Relaxed structures: CsK2Rb2F5

In CsK2Rb2F5, every Cs atom was replaced by Li, Na or Ag. Each began in the structure of CsK2Rb2F5, and the atoms and the lattice relaxed within its symmetry.

CsK2Rb2F5 (C2/m), relaxed in r2SCAN+SOC:
{"group": "C2/m", "cell": {"a": 13.174, "b": 3.935, "c": 9.677, "beta": 119.4}, "sites": [["Cs", "2a", 0, 0, 0], ["F", "2c", 0, 0, 0.5], ["F", "4i", 0.1152, 0.5, 0.8958], ["F", "4i", 0.2099, 0, 0.3041], ["K", "4i", 0.2001, 0, 0.7991], ["Rb", "4i", 0.0984, 0.5, 0.4001]]}

LiK2Rb2F5 (C2/m), unstable to distortion according to a learned potential, relaxed in PBEsol:
{"group": "C2/m", "cell": {"a": 12.157, "b": 3.801, "c": 9.172, "beta": 120.48}, "sites": [["F", "2c", 0, 0, 0.5], ["F", "4i", 0.096, 0.5, 0.9038], ["F", "4i", 0.1583, 0, 0.2235], ["K", "4i", 0.2047, 0, 0.8169], ["Li", "2a", 0, 0, 0], ["Rb", "4i", 0.1023, 0.5, 0.3889]]}

LiK2Rb2F5 (C2/m), unstable to distortion according to a learned potential, relaxed in r2SCAN+SOC:
{"group": "C2/m", "cell": {"a": 12.119, "b": 3.801, "c": 9.169, "beta": 120.38}, "sites": [["F", "2c", 0, 0, 0.5], ["F", "4i", 0.0923, 0.5, 0.9063], ["F", "4i", 0.1623, 0, 0.2251], ["K", "4i", 0.2023, 0, 0.8177], ["Li", "2a", 0, 0, 0], ["Rb", "4i", 0.1057, 0.5, 0.3919]]}

NaK2Rb2F5 (C2/m), relaxed in PBEsol:
{"group": "C2/m", "cell": {"a": 12.393, "b": 3.763, "c": 9.279, "beta": 119.89}, "sites": [["F", "2c", 0, 0, 0.5], ["F", "4i", 0.0926, 0.5, 0.9133], ["F", "4i", 0.1919, 0, 0.2664], ["K", "4i", 0.1996, 0, 0.8115], ["Na", "2a", 0, 0, 0], ["Rb", "4i", 0.1031, 0.5, 0.3942]]}

NaK2Rb2F5 (C2/m), relaxed in r2SCAN+SOC:
{"group": "C2/m", "cell": {"a": 12.387, "b": 3.763, "c": 9.307, "beta": 119.93}, "sites": [["F", "2c", 0, 0, 0.5], ["F", "4i", 0.091, 0.5, 0.9144], ["F", "4i", 0.1917, 0, 0.263], ["K", "4i", 0.1981, 0, 0.8128], ["Na", "2a", 0, 0, 0], ["Rb", "4i", 0.1048, 0.5, 0.3948]]}

AgK2Rb2F5 (C2/m), relaxed in PBEsol:
{"group": "C2/m", "cell": {"a": 12.408, "b": 3.813, "c": 9.186, "beta": 119.41}, "sites": [["Ag", "2a", 0, 0, 0], ["F", "2c", 0, 0, 0.5], ["F", "4i", 0.0965, 0.5, 0.9137], ["F", "4i", 0.196, 0, 0.2708], ["K", "4i", 0.1986, 0, 0.8107], ["Rb", "4i", 0.1012, 0.5, 0.39]]}

AgK2Rb2F5 (C2/m), relaxed in r2SCAN+SOC:
{"group": "C2/m", "cell": {"a": 12.441, "b": 3.825, "c": 9.21, "beta": 119.25}, "sites": [["Ag", "2a", 0, 0, 0], ["F", "2c", 0, 0, 0.5], ["F", "4i", 0.096, 0.5, 0.915], ["F", "4i", 0.1983, 0, 0.2711], ["K", "4i", 0.1968, 0, 0.811], ["Rb", "4i", 0.1025, 0.5, 0.3906]]}
